Cr3Fe (Cmcm)

This crystal was derived from Cr3Ru (Cmcm) by replacing Ru by Fe.

Structure relaxed by PBEsol in the program VASP. Also run on that structure: r2SCAN (VASP). Relaxed separately: the machine-learned potential PET-OMat-S.

Computing times, on virtual CPUs of a shared AMD EPYC server
Method | k-points | One run
PBEsol (VASP) | 8×8×9 | not given
r2SCAN (VASP) | 8×8×9 | not given
PET-OMat-S | n/a | under 1 s on 1 CPU
PBEsol+DMFT (w2dynamics) | 8×8×8 | 22 min on 8 CPUs
One run is the wall time to compute the 8-atom cell from scratch, at fixed geometry with those k-points, plus any analysis of its bands, orbitals and charges, which differs between methods. DMFT's k-points and times are for primitive cells, which can have fewer atoms, and one run covers its bands and all the iterations of its loop.

The density of states is a broadened average over interpolated bands, and can be 20% or more from the value at the Fermi level itself. Bulk Cr3Fe was computed with parallel spins. At its relaxed geometry under PBEsol, the lower of two antiparallel starts ends within 15 meV per magnetic atom, so the true order is left open.

data_Cr3Fe
_symmetry_space_group_name_H-M 'Cmcm'
_symmetry_Int_Tables_number 63
_cell_length_a 5.604
_cell_length_b 7.917
_cell_length_c 3.948
_cell_angle_alpha 90
_cell_angle_beta 90
_cell_angle_gamma 90
loop_
_atom_site_label
_atom_site_fract_x
_atom_site_fract_y
_atom_site_fract_z
Cr1 0 0.1289 0.75
Cr2 0.246 0.1248 0.25
Fe1 0 0.3828 0.25

Property | PBEsol | PET-OMat-S | r2SCAN
Formation energy (eV/atom) | 0.088 | 0.101 | n/a
Spin moment per atom (μB) | 0.42 | n/a | 0.55
Volume per atom (Å³) | 10.95 | 11.44 | n/a
Bulk modulus (GPa) | n/a | 182 | n/a
Density of states at E_F (states/eV per atom) | 1.15 | n/a | 0.88

It has no band gap in PBEsol, and the states at the Fermi level are mainly Cr d and Fe d. Dynamical mean-field theory (PBEsol+DMFT in w2dynamics; U = 4.5 eV and J = 0.7 eV on Cr d; U = 6.6 eV and J = 0.82 eV on Fe d) describes the paramagnet at 600 K. Such results depend on U and J. The paramagnet is a metal whose quasiparticles are damped, so its mass enhancement is rough. It has a mass enhancement of 1.8 and unscreened d moments of up to 1.0 μB.

At 0 K, PET-OMat-S finds no imaginary vibration in a supercell of 64 atoms. In PBEsol it is unstable against its elements.